Crystal record: CaYRh4 (F-43m)

CaYRh4 was built from CaYIr4 (F-43m) by replacing Ir by Rh.

r2SCAN: meta-GGA DFT (our DFT code), gave the structure
HSE06: hybrid DFT (our DFT code), relaxed for itself
PBEsol: plane-wave DFT (our DFT code), relaxed for itself
PET-OMAD-S: machine-learned potential, relaxed for itself

Computing times, on virtual CPUs of a shared AMD EPYC server
Method | k-points | One run
r2SCAN (our DFT code) | 8×8×8 | 35 s on 1 CPU
PBEsol (our DFT code) | 8×8×8 | 20 s on 1 CPU
TM (VASP) | 8×8×8 | not given
r2SCAN+SOC (our DFT code) | 8×8×8 | 61 s on 1 CPU
HSE06 (our DFT code) | 7×7×7 | 90 s on 4 CPUs
PET-OMAD-S | n/a | under 1 s on 1 CPU
PBEsol+DMFT (w2dynamics) | 8×8×8 | not given
One run is the wall time to compute the 6-atom cell from scratch, at fixed geometry with those k-points, plus any analysis of its bands, orbitals and charges, which differs between methods. DMFT's k-points and times are for primitive cells, which can have fewer atoms, and one run covers its bands and all the iterations of its loop.

HSE06 tends to make a metal's bands too wide and its moments too large, so a GGA is often nearer to measurement. The density of states is a broadened average over interpolated bands, and can be 20% or more from the value at the Fermi level itself.

Property | r2SCAN | HSE06 | PBEsol | PET-OMAD-S
Formation energy (eV/atom) | −0.632 | −0.681 | −0.564 | −0.573
Volume per atom (Å³) | 17.55 | 17.41 | 17.19 | 17.14
Bulk modulus (GPa) | n/a | n/a | 158 | 151
Density of states within 0.4 eV of E_F (states/eV per atom) | 0.79 | 0.59 | 0.86 | n/a
Shear modulus (GPa) | n/a | n/a | 66 | 64
Debye temperature from elasticity (K) | n/a | n/a | 355 | 351

It has no band gap in r2SCAN, and the states at the Fermi level are mainly Rh d. It has none in HSE06 either. Dynamical mean-field theory (PBEsol+DMFT in w2dynamics; U = 4.5 eV and J = 0.67 eV on Rh d) describes the paramagnet at 600 K. Such results depend on U and J. The paramagnet is a Fermi liquid. It has a mass enhancement of 1.2 and no large unscreened d moment.

At 0 K, r2SCAN finds no imaginary vibration at the zone centre.

The crystal is cubic (F-43m). Its primitive cell in fractional coordinates:
a, b, c = 5.3, 5.3, 5.3 Å; α, β, γ = 60°, 60°, 60°
Ca 0 0 0
Y 0.75 0.75 0.75
Rh 0.3749 0.8752 0.3749
Rh 0.3749 0.3749 0.8752
Rh 0.3749 0.3749 0.3749
Rh 0.8752 0.3749 0.3749